Relaxed structures: MoB2

Films of MoB2 with (10-10) faces were cut to different thicknesses. Each has the bulk's composition, and bare surfaces. The in-plane lattice was held at the bulk's, and all atoms relaxed.

The (10-10) surface of MoB2 (P63/mmc), 5.0 Å film, relaxed in PBEsol (VASP):
12
Lattice="2.9066 0 0 0 7.6998 0 0 0 16.3564" pbc="T T F"
Mo 1.453 5.775 6.472
B 0 4.12 6.678
B 0 7.43 6.678
B 1.453 0.408 6.812
B 1.453 3.442 6.812
Mo 0 1.925 7.597
Mo 0 5.775 8.759
B 1.453 4.258 9.545
B 1.453 7.292 9.545
B 0 0.27 9.679
B 0 3.58 9.679
Mo 1.453 1.925 9.885

The (10-10) surface of MoB2 (P63/mmc), 7.6 Å film, relaxed in PBEsol (VASP):
18
Lattice="2.9066 0 0 0 7.6998 0 0 0 18.8738" pbc="T T F"
Mo 1.453 5.775 6.7
B 1.453 0.347 6.779
B 1.453 3.503 6.779
B 0 4.181 7.226
B 0 7.369 7.226
Mo 0 1.925 7.362
B 0 0.344 9.033
B 0 3.506 9.033
Mo 0 5.775 9.02
B 1.453 4.194 9.841
B 1.453 7.356 9.841
Mo 1.453 1.925 9.854
Mo 1.453 5.775 11.512
B 1.453 0.331 11.648
B 1.453 3.519 11.648
B 0 4.197 12.095
B 0 7.353 12.095
Mo 0 1.925 12.174

The (10-10) surface of MoB2 (P63/mmc), 10.1 Å film, relaxed in PBEsol (VASP):
24
Lattice="2.9066 0 0 0 7.6998 0 0 0 21.3911" pbc="T T F"
Mo 1.453 5.775 6.71
B 1.453 0.347 6.784
B 1.453 3.503 6.784
B 0 4.178 7.225
B 0 7.372 7.225
Mo 0 1.925 7.348
B 0 0.34 9.04
B 0 3.51 9.04
Mo 0 5.775 9.024
Mo 1.453 1.925 9.859
B 1.453 4.17 9.853
B 1.453 7.379 9.853
B 1.453 0.321 11.539
B 1.453 3.529 11.539
Mo 1.453 5.775 11.533
Mo 0 1.925 12.367
B 0 4.19 12.352
B 0 7.36 12.352
Mo 0 5.775 14.043
B 0 0.328 14.166
B 0 3.522 14.166
B 1.453 4.197 14.607
B 1.453 7.353 14.607
Mo 1.453 1.925 14.681
